Crystal record: TaPV2O10 (P4)

This crystal was modelled from TaNbV2O10 (P4; itself made from NbVO5 by substitution) by replacing Nb by P.

Method
PBEsol: plane-wave DFT (VASP), gave the structure
SevenNet-l3i5: machine-learned potential, relaxed for itself
TPSS: meta-GGA DFT (Quantum ESPRESSO), at the PBEsol geometry

Computing times, on virtual CPUs of a shared server
Method | k-points | One run
PBEsol (VASP) | 4×4×6 | not given
TPSS (Quantum ESPRESSO) | 4×4×6 | 6 min on 12 CPUs
SevenNet-l3i5 | n/a | 1 s on 1 CPU
One run is the wall time to compute the 14-atom cell from scratch, at fixed geometry with those k-points, plus any analysis of its bands, orbitals and charges, which differs between methods.

The formation energy's elemental references include orthorhombic P.

Properties
Property | Method and value
Band gap (eV) | PBEsol gives 1.23, TPSS gives 1.43
Formation energy (eV/atom) | PBEsol gives −2.300
Volume per atom (Å³) | PBEsol gives 11.84, SevenNet-l3i5 gives 13.05
Bulk modulus (GPa) | SevenNet-l3i5 gives 27
Harmonic-mean electron mass (m_e) | PBEsol gives 5.715

In PBEsol the gap is indirect; the valence edge is mainly O p; the conduction edge is mainly V d.

Stability
At 0 K, SevenNet-l3i5 finds no imaginary vibration in a supercell of 28 atoms.

Structure
{"space_group": "P4 (No. 75)", "abc_angstrom": [6.299, 6.299, 4.177], "angles": [90, 90, 90], "sites": [["O", "4d", 0.0413, 0.262, 0.269], ["O", "4d", 0.4493, 0.1999, 0.7311], ["O", "1b", 0.5, 0.5, 0.2527], ["O", "1a", 0, 0, 0.813], ["V", "2c", 0, 0.5, 0.4723], ["P", "1a", 0, 0, 0.1693], ["Ta", "1b", 0.5, 0.5, 0.8201]]}

Ta has 6 O at 1.81 to 2.37 Å; V has 4 O at 1.69 to 1.74 Å; P has 5 O at 1.49 to 1.72 Å.